Relaxed structures: Pt2Ni3

In Pt2Ni3, one Ni atom in 18 (site 1 of 2) was replaced by Mn, Fe or Zn. All runs used one cell of 30 atoms, in which the atoms and the lattice relaxed.

Pt2Ni3 (C2/m), spin-polarized, relaxed in PBE:
{"group": "C2/m", "cell": {"a": 8.253, "b": 3.738, "c": 5.851, "beta": 134.09}, "sites": [["Ni", "2b", 0, 0.5, 0], ["Ni", "4i", 0.1983, 0.5, 0.5944], ["Pt", "4i", 0.0924, 0, 0.7987]]}

Mn substituting for Ni (site 1 of 2) in Pt2Ni3 (C2/m), 1 in 18, spin-polarized, relaxed in PBE:
30
Lattice="4.2096 -5.616 0.0255 -4.2096 -5.616 -0.0255 -0.0508 0 -8.278" pbc="T T T"
Ni -0.032 -5.616 -8.252
Ni -2.553 -5.616 -7.502
Ni 1.667 -7.486 -7.443
Ni 1.667 -3.746 -7.443
Pt -0.897 -7.478 -6.7
Pt 3.341 -5.616 -6.667
Pt -0.897 -3.754 -6.7
Pt 0.805 -9.346 -5.732
Pt 0.828 -5.616 -5.727
Pt 0.805 -1.886 -5.732
Mn -1.734 -5.616 -4.956
Ni 2.475 -7.493 -4.944
Ni 2.475 -3.739 -4.944
Ni -0.019 -7.49 -4.133
Ni 4.162 -5.616 -4.122
Ni -0.019 -3.742 -4.133
Ni -2.528 -7.495 -3.324
Ni 1.672 -5.616 -3.303
Ni -2.528 -3.737 -3.324
Pt -0.872 -9.356 -2.547
Pt -0.863 -5.616 -2.529
Pt -0.872 -1.876 -2.547
Pt 0.832 -7.481 -1.578
Pt -3.378 -5.616 -1.648
Pt 0.832 -3.751 -1.578
Ni -1.714 -7.491 -0.835
Ni 2.503 -5.616 -0.804
Ni -1.714 -3.74 -0.835
Ni 0.014 -9.375 -0.012
Ni 0.014 -1.857 -0.012

Fe substituting for Ni (site 1 of 2) in Pt2Ni3 (C2/m), 1 in 18, spin-polarized, relaxed in PBE:
30
Lattice="4.2057 -5.6093 0.0259 -4.2057 -5.6093 -0.0259 -0.0516 0 -8.269" pbc="T T T"
Ni -0.037 -5.609 -8.252
Ni -2.552 -5.609 -7.48
Ni 1.66 -7.478 -7.435
Ni 1.66 -3.741 -7.435
Pt -0.898 -7.465 -6.685
Pt 3.325 -5.609 -6.657
Pt -0.898 -3.753 -6.685
Pt 0.807 -9.345 -5.725
Pt 0.814 -5.609 -5.712
Pt 0.807 -1.873 -5.725
Ni 2.47 -7.479 -4.939
Fe -1.733 -5.609 -4.947
Ni 2.47 -3.739 -4.939
Ni -4.229 -5.609 -4.164
Ni -0.032 -7.481 -4.136
Ni -0.032 -3.738 -4.136
Ni -2.521 -7.476 -3.331
Ni 1.68 -5.609 -3.298
Ni -2.521 -3.743 -3.331
Pt -0.866 -9.346 -2.545
Pt -0.861 -5.609 -2.54
Pt -0.866 -1.873 -2.545
Pt 0.834 -7.474 -1.583
Pt -3.371 -5.609 -1.634
Pt 0.834 -3.744 -1.583
Ni -1.709 -7.48 -0.832
Ni 2.5 -5.609 -0.804
Ni -1.709 -3.738 -0.832
Ni 0.01 -9.359 -0.007
Ni 0.01 -1.859 -0.007

Zn substituting for Ni (site 1 of 2) in Pt2Ni3 (C2/m), 1 in 18, spin-polarized, relaxed in PBE:
30
Lattice="4.2086 -5.6202 0.027 -4.2086 -5.6202 -0.027 -0.0538 0 -8.2709" pbc="T T T"
Ni -0.039 -5.62 -8.251
Ni -2.554 -5.62 -7.503
Ni 1.669 -7.492 -7.438
Ni 1.669 -3.748 -7.438
Pt -0.89 -7.492 -6.7
Pt 3.342 -5.62 -6.656
Pt -0.89 -3.748 -6.7
Pt 0.806 -9.352 -5.727
Pt 0.832 -5.62 -5.73
Pt 0.806 -1.888 -5.727
Ni 2.474 -7.502 -4.94
Zn -1.742 -5.62 -4.95
Ni 2.474 -3.738 -4.94
Ni -0.007 -7.501 -4.124
Ni 4.143 -5.62 -4.114
Ni -0.007 -3.739 -4.124
Ni -2.535 -7.513 -3.314
Ni 1.668 -5.62 -3.302
Ni -2.535 -3.728 -3.314
Pt -0.874 -9.364 -2.544
Pt -0.867 -5.62 -2.526
Pt -0.874 -1.877 -2.544
Pt 0.828 -7.488 -1.575
Pt -3.38 -5.62 -1.646
Pt 0.828 -3.753 -1.575
Ni -1.719 -7.499 -0.837
Ni 2.499 -5.62 -0.802
Ni -1.719 -3.742 -0.837
Ni 0.012 -9.379 -0.011
Ni 0.012 -1.861 -0.011
